Relaxed structures: Ga5PAs4

One point defect at a time was put into Ga5PAs4: Ga vacancy (site 2 of 5); P-on-As antisite (site 2 of 4). The perfect cell has 30 atoms. Its lattice was held, and the atoms relaxed.

A neutral Ga vacancy (site 2 of 5) in Ga5PAs4 (Cm), 30-atom cell, spin-polarized, relaxed in PBEsol (VASP):
29
Lattice="-5.9571 3.4393 0 5.9571 3.4393 0 -1.9857 -1.1464 -16.2069" pbc="T T T"
As -1.985 1.147 -15.453
As -3.973 4.582 -15.459
As -0.004 4.586 -15.459
Ga -1.978 1.151 -12.994
Ga -3.971 4.577 -13.003
Ga -0.007 4.59 -13.003
As -5.954 3.438 -12.125
As -1.985 3.442 -12.125
As 1.983 3.438 -12.145
Ga -5.955 3.439 -9.658
Ga -1.985 3.441 -9.658
Ga 1.985 3.439 -9.672
As -3.964 2.287 -8.812
As -0.005 2.29 -8.812
As 3.97 2.302 -8.812
Ga -3.925 2.266 -6.315
Ga -0.043 2.268 -6.314
Ga 3.972 2.347 -6.315
P -3.97 4.586 -5.644
P 0.001 4.587 -5.644
P -1.984 1.147 -5.481
Ga -3.971 4.585 -3.265
Ga 0 4.587 -3.265
As -0.235 0.137 -2.588
As -1.984 3.168 -2.588
As 2.221 3.575 -2.588
Ga -0.014 0.007 -0.145
Ga -1.987 3.424 -0.145
Ga 1.994 3.444 -0.145

A neutral P-on-As antisite (site 2 of 4) in Ga5PAs4 (Cm), 30-atom cell, relaxed in PBEsol (VASP):
30
Lattice="-5.9571 3.4393 0 5.9571 3.4393 0 -1.9857 -1.1464 -16.2069" pbc="T T T"
As 1.983 1.145 -15.411
As -1.985 1.15 -15.406
As 0.004 4.584 -15.406
Ga -1.986 1.149 -12.952
Ga 1.983 1.145 -12.956
Ga 0.002 4.584 -12.952
As -0.006 -0.004 -12.115
As -1.986 3.447 -12.116
As 1.992 3.435 -12.116
Ga -0.053 -0.03 -9.66
Ga 2.039 3.408 -9.66
Ga -1.986 3.501 -9.66
As -3.971 2.292 -8.863
As 0 2.293 -8.863
P 3.971 2.293 -8.854
Ga 3.971 2.293 -6.469
Ga -3.971 2.293 -6.413
Ga 0 2.293 -6.413
P -1.985 1.138 -5.693
P 1.992 1.15 -5.693
P -0.007 4.59 -5.693
Ga -1.984 1.138 -3.331
Ga 1.991 1.15 -3.331
Ga -0.007 4.591 -3.331
As 0.004 0.003 -2.486
As -1.986 3.434 -2.494
As 1.981 3.442 -2.494
Ga 0.002 0.001 -0.031
Ga -1.985 3.438 -0.042
Ga 1.985 3.44 -0.042
